Zr2Sn2S7Se (Cm)

The starting structure is that of SnS2 (Fd-3m), with 1/2 of the Sn replaced by Zr and 1/8 of the S replaced by Se in one ordered arrangement.

We optimised the atoms and lattice with plane-wave r2SCAN in VASP, keeping the symmetry. We then ran the hybrid HSE06 (VASP) on the result. For comparison we relaxed it with PBEsol (VASP).

Computing times, on virtual CPUs of a shared Intel Xeon server
Method | k-points | One run
r2SCAN (VASP) | 5×5×5 | not given
r2SCAN (GPAW) | 5×5×5 | 4.6 min on 8 CPUs
PBEsol (VASP) | 5×5×5 | not given
LC-ωPBE (VASP) | 3×3×3 | not given
HSE06 (VASP) | 3×3×3 | not given
One run is the wall time to compute the 12-atom cell from scratch, at fixed geometry with those k-points, plus any analysis of its bands, orbitals and charges, which differs between methods.

The formation energy's elemental references include the S8 molecule.

Band gap (eV): r2SCAN gives 0.58, HSE06 gives 1.05, PBEsol gives 0.24
Formation energy (eV/atom): r2SCAN gives −1.063, PBEsol gives −0.914
Volume per atom (Å³): r2SCAN gives 24.28, PBEsol gives 23.39
Harmonic-mean electron mass (m_e): r2SCAN gives 0.316

In r2SCAN the gap is nearly direct; the valence edge is mainly S p and Se p; the conduction edge is mainly Sn s, S p and Zr d. LC-ωPBE typically makes a semiconductor's gap 4.5 eV too wide. The hybrid LC-ωPBE in the program VASP disagrees on the band gap, giving 5.56 eV.

At 0 K, the machine-learned potential MACE-MPA-0 finds no imaginary vibration at the zone centre.

{"space_group": "Cm (No. 8)", "abc_angstrom": [12.888, 7.441, 7.343], "angles": [90, 124.16, 90], "sites": [["S", "2a", 0.3865, 0, 0.1401], ["S", "4b", 0.1215, 0.2619, 0.6279], ["S", "2a", 0.8802, 0, 0.6148], ["S", "4b", 0.1314, 0.2598, 0.1374], ["S", "2a", 0.8656, 0, 0.1148], ["Se", "2a", 0.3591, 0, 0.6135], ["Zr", "4b", 0.3774, 0.2537, 0.3608], ["Sn", "2a", 0.609, 0, 0.8693], ["Sn", "2a", 0.6388, 0, 0.3952]]}